Relaxed structures: In3S4

In In3S4, a fraction x of the In atoms was replaced by La. Every composition used one cell of 7 atoms with 3 of these sites, and the atoms and the lattice relaxed.

In3S4 (Cmmm), relaxed in PBEsol (GPAW):
{"group": "Cmmm", "cell": {"a": 7.712, "b": 10.58, "c": 3.802}, "sites": [["In", "2a", 0, 0, 0], ["In", "4f", 0.25, 0.25, 0.5], ["S", "4h", 0.234, 0, 0.5], ["S", "4i", 0, 0.2491, 0]]}

LaIn2S4 (Cmmm), unstable to distortion according to a learned potential, relaxed in PBEsol (GPAW):
{"group": "Cmmm", "cell": {"a": 7.63, "b": 10.74, "c": 4.056}, "sites": [["In", "4f", 0.25, 0.25, 0.5], ["La", "2a", 0, 0, 0], ["S", "4h", 0.2418, 0.5, 0.5], ["S", "4i", 0, 0.266, 0]]}
